Relaxed structures: AgAl

In AgAl, every Ag atom was replaced by Cu, Ru or Rh. Each began in the structure of AgAl, and the atoms and the lattice relaxed within its symmetry.

AgAl (P4mm), relaxed in r2SCAN:
{"group": "P4mm", "cell": {"a": 2.866, "c": 16.034}, "sites": [["Ag", "1a", 0, 0, 0.2413], ["Ag", "1a", 0, 0, 0.4897], ["Ag", "1a", 0, 0, 0.9996], ["Ag", "1b", 0.5, 0.5, 0.863], ["Al", "1a", 0, 0, 0.7412], ["Al", "1b", 0.5, 0.5, 0.1192], ["Al", "1b", 0.5, 0.5, 0.3652], ["Al", "1b", 0.5, 0.5, 0.6173]]}

AgAl (P4mm), relaxed in PBEsol:
{"group": "P4mm", "cell": {"a": 2.875, "c": 15.689}, "sites": [["Ag", "1a", 0, 0, 0.2406], ["Ag", "1a", 0, 0, 0.4887], ["Ag", "1a", 0, 0, 0.9998], ["Ag", "1b", 0.5, 0.5, 0.8647], ["Al", "1a", 0, 0, 0.7434], ["Al", "1b", 0.5, 0.5, 0.1183], ["Al", "1b", 0.5, 0.5, 0.3649], ["Al", "1b", 0.5, 0.5, 0.6161]]}

CuAl (P4mm), unstable to distortion according to a learned potential, relaxed in r2SCAN:
{"group": "P4mm", "cell": {"a": 2.825, "c": 13.26}, "sites": [["Al", "1a", 0, 0, 0.7641], ["Al", "1b", 0.5, 0.5, 0.1132], ["Al", "1b", 0.5, 0.5, 0.3572], ["Al", "1b", 0.5, 0.5, 0.6052], ["Cu", "1a", 0, 0, 0.2339], ["Cu", "1a", 0, 0, 0.4794], ["Cu", "1a", 0, 0, 0.999], ["Cu", "1b", 0.5, 0.5, 0.8847]]}

CuAl (P4mm), unstable to distortion according to a learned potential, relaxed in PBEsol:
{"group": "P4mm", "cell": {"a": 2.821, "c": 13.279}, "sites": [["Al", "1a", 0, 0, 0.765], ["Al", "1b", 0.5, 0.5, 0.1131], ["Al", "1b", 0.5, 0.5, 0.3569], ["Al", "1b", 0.5, 0.5, 0.6047], ["Cu", "1a", 0, 0, 0.2336], ["Cu", "1a", 0, 0, 0.479], ["Cu", "1a", 0, 0, 0.999], ["Cu", "1b", 0.5, 0.5, 0.8854]]}

RuAl (P4mm), relaxed in r2SCAN:
{"group": "P4mm", "cell": {"a": 3.02, "c": 11.824}, "sites": [["Al", "1a", 0, 0, 0.7421], ["Al", "1b", 0.5, 0.5, 0.1257], ["Al", "1b", 0.5, 0.5, 0.3687], ["Al", "1b", 0.5, 0.5, 0.6038], ["Ru", "1a", 0, 0, 0.2451], ["Ru", "1a", 0, 0, 0.4999], ["Ru", "1a", 0, 0, 0.9953], ["Ru", "1b", 0.5, 0.5, 0.856]]}

RuAl (P4mm), relaxed in PBEsol:
{"group": "P4mm", "cell": {"a": 3.013, "c": 11.809}, "sites": [["Al", "1a", 0, 0, 0.7426], ["Al", "1b", 0.5, 0.5, 0.1253], ["Al", "1b", 0.5, 0.5, 0.3685], ["Al", "1b", 0.5, 0.5, 0.6036], ["Ru", "1a", 0, 0, 0.245], ["Ru", "1a", 0, 0, 0.4993], ["Ru", "1a", 0, 0, 0.9953], ["Ru", "1b", 0.5, 0.5, 0.8569]]}

RhAl (P4mm), relaxed in r2SCAN:
{"group": "P4mm", "cell": {"a": 3.035, "c": 11.847}, "sites": [["Al", "1a", 0, 0, 0.7502], ["Al", "1b", 0.5, 0.5, 0.1151], ["Al", "1b", 0.5, 0.5, 0.367], ["Al", "1b", 0.5, 0.5, 0.6097], ["Rh", "1a", 0, 0, 0.0046], ["Rh", "1a", 0, 0, 0.2487], ["Rh", "1a", 0, 0, 0.4982], ["Rh", "1b", 0.5, 0.5, 0.8432]]}

RhAl (P4mm), relaxed in PBEsol:
{"group": "P4mm", "cell": {"a": 3.032, "c": 11.801}, "sites": [["Al", "1a", 0, 0, 0.7511], ["Al", "1b", 0.5, 0.5, 0.1146], ["Al", "1b", 0.5, 0.5, 0.3668], ["Al", "1b", 0.5, 0.5, 0.6097], ["Rh", "1a", 0, 0, 0.0039], ["Rh", "1a", 0, 0, 0.2483], ["Rh", "1a", 0, 0, 0.4979], ["Rh", "1b", 0.5, 0.5, 0.8444]]}

RuAl (P4mm), held on the lattice of AgAl, relaxed in r2SCAN (doubtful: a control may not isolate what it is meant to, or may not be quite as described):
{"group": "P4mm", "cell": {"a": 2.866, "c": 16.038}, "sites": [["Al", "1a", 0, 0, 0.8327], ["Al", "1b", 0.5, 0.5, 0.1386], ["Al", "1b", 0.5, 0.5, 0.3289], ["Al", "1b", 0.5, 0.5, 0.512], ["Ru", "1a", 0, 0, 0.0364], ["Ru", "1a", 0, 0, 0.232], ["Ru", "1a", 0, 0, 0.4271], ["Ru", "1b", 0.5, 0.5, 0.9289]]}

RuAl (P4mm), held on the lattice of AgAl, relaxed in PBEsol (doubtful: a control may not isolate what it is meant to, or may not be quite as described):
{"group": "P4mm", "cell": {"a": 2.875, "c": 15.69}, "sites": [["Al", "1a", 0, 0, 0.824], ["Al", "1b", 0.5, 0.5, 0.1375], ["Al", "1b", 0.5, 0.5, 0.332], ["Al", "1b", 0.5, 0.5, 0.5208], ["Ru", "1a", 0, 0, 0.0326], ["Ru", "1a", 0, 0, 0.2327], ["Ru", "1a", 0, 0, 0.4322], ["Ru", "1b", 0.5, 0.5, 0.9247]]}
